Relaxed structures: Hf4PdCd

Films of Hf4PdCd with (100) faces were cut to different thicknesses. Each has the bulk's composition, and bare surfaces. Indices refer to the conventional cell of the ordered crystal (C2/m). On the tetragonal axes of the simpler crystal in which Pd and Cd aren't told apart, (100) is of the type {001}. The in-plane lattice was held at the bulk's, and all atoms relaxed.

The (100) surface of Hf4PdCd (C2/m), 5.9 Å film, relaxed in PBE:
6
Lattice="3.2429 0 0 0 6.5007 0 0 0 16.9451" pbc="T T F"
Hf 0 0.119 6.64
Hf 0 3.194 6.645
Pd 1.621 1.66 8.473
Cd 1.621 4.91 8.473
Hf 0 0.125 10.3
Hf 0 3.2 10.305

The (100) surface of Hf4PdCd (C2/m), 11.8 Å film, relaxed in PBE:
12
Lattice="3.2429 0 0 0 6.5007 0 0 0 22.8643" pbc="T T F"
Hf 0 0.133 6.647
Hf 0 3.153 6.63
Pd 1.621 1.697 8.529
Cd 1.621 4.881 8.46
Hf 0 0.099 10.386
Hf 0 3.256 10.455
Hf 1.621 4.973 12.409
Hf 1.621 1.63 12.478
Pd 0 0.031 14.336
Cd 0 3.348 14.404
Hf 1.621 1.596 16.217
Hf 1.621 5.077 16.235

The (100) surface of Hf4PdCd (C2/m), 17.8 Å film, relaxed in PBE:
18
Lattice="3.2429 0 0 0 6.5007 0 0 0 28.7836" pbc="T T F"
Hf 0 3.151 6.617
Hf 0 0.139 6.663
Pd 1.621 1.717 8.535
Cd 1.621 4.867 8.458
Hf 0 0.096 10.377
Hf 0 3.263 10.471
Hf 1.621 4.989 12.431
Hf 1.621 1.615 12.479
Pd 0 0.069 14.392
Cd 0 3.319 14.392
Hf 1.621 5.023 16.305
Hf 1.621 1.649 16.352
Hf 0 3.376 18.313
Hf 0 0.042 18.406
Pd 1.621 4.921 20.249
Cd 1.621 1.772 20.326
Hf 0 6.499 22.121
Hf 0 3.488 22.166
